Relaxed structures: NiTe2

A uniaxial stress strained NiTe2 along [0001]. Positive strain is tensile. The atoms and the rest of the lattice relaxed, so that the only stress is the imposed one.

NiTe2 (P-3m1), -1% uniaxial strain along [0001], relaxed in PBE+D3(BJ) (VASP):
{"group": "P-3m1", "cell": {"a": 3.846, "c": 5.068}, "sites": [["Ni", "1a", 0, 0, 0], ["Te", "2d", "1/3", "2/3", 0.2572]]}

NiTe2 (P-3m1), -2% uniaxial strain along [0001], relaxed in PBE+D3(BJ) (VASP):
{"group": "P-3m1", "cell": {"a": 3.857, "c": 5.017}, "sites": [["Ni", "1a", 0, 0, 0], ["Te", "2d", "1/3", "2/3", 0.2578]]}

NiTe2 (P-3m1), -3% uniaxial strain along [0001], relaxed in PBE+D3(BJ) (VASP):
{"group": "P-3m1", "cell": {"a": 3.868, "c": 4.966}, "sites": [["Ni", "1a", 0, 0, 0], ["Te", "2d", "1/3", "2/3", 0.2585]]}

NiTe2 (P-3m1), -3% uniaxial strain along [0001], other dimensions held, relaxed in PBE+D3(BJ) (VASP):
{"group": "P-3m1", "cell": {"a": 3.836, "c": 4.966}, "sites": [["Ni", "1a", 0, 0, 0], ["Te", "2d", "1/3", "2/3", 0.26]]}
